Relaxed structures: TiOBr

Sheets with different numbers of (001) layers were taken from layered TiOBr, stacked as in the bulk. Each sheet stands free in vacuum, and its atoms and in-plane lattice relaxed.

TiOBr (Pmmn), relaxed in r2SCAN+D3(BJ) (VASP):
{"group": "Pmmn", "origin": 2, "cell": {"a": 3.363, "b": 4.012, "c": 7.93}, "sites": [["Br", "2b", 0.25, 0.75, 0.3259], ["O", "2b", 0.25, 0.75, 0.9308], ["Ti", "2a", 0.25, 0.25, 0.9192]]}

A sheet of TiOBr (Pmmn), 1 layer, relaxed in r2SCAN+D3(BJ) (VASP):
6
Lattice="4.0433 0 0 0 3.3696 0 0 0 18.1557" pbc="T T F"
Br 1.011 2.527 6.501
Ti 1.011 0.842 8.464
O 3.032 0.842 8.554
O 1.011 2.527 9.602
Ti 3.032 2.527 9.692
Br 3.032 0.842 11.655

A sheet of TiOBr (Pmmn), 1 layer, relaxed in LDA (CP2K):
6
Lattice="3.9793 0 0 0 3.3172 0 0 0 18.1557" pbc="T T F"
Br 0.995 2.488 6.546
Ti 0.995 0.829 8.485
O 2.984 0.829 8.542
O 0.995 2.488 9.614
Ti 2.984 2.488 9.671
Br 2.984 0.829 11.61

A sheet of TiOBr (Pmmn), 2 layers, relaxed in r2SCAN+D3(BJ) (VASP):
12
Lattice="4.0424 0 0 0 3.369 0 0 0 26.0811" pbc="T T F"
Br 1.011 2.527 6.499
Ti 1.011 0.842 8.461
O 3.032 0.842 8.548
O 1.011 2.527 9.6
Ti 3.032 2.527 9.687
Br 3.032 0.842 11.646
Br 1.011 2.527 14.436
Ti 1.011 0.842 16.394
O 3.032 0.842 16.481
O 1.011 2.527 17.534
Ti 3.032 2.527 17.62
Br 3.032 0.842 19.582

A sheet of TiOBr (Pmmn), 2 layers, relaxed in LDA (CP2K):
12
Lattice="3.9797 0 0 0 3.3173 0 0 0 26.0811" pbc="T T F"
Br 0.995 2.488 6.654
Ti 0.995 0.829 8.593
O 2.985 0.829 8.647
O 0.995 2.488 9.723
Ti 2.985 2.488 9.778
Br 2.985 0.829 11.719
Br 0.995 2.488 14.362
Ti 0.995 0.829 16.303
O 2.985 0.829 16.358
O 0.995 2.488 17.434
Ti 2.985 2.488 17.489
Br 2.985 0.829 19.428
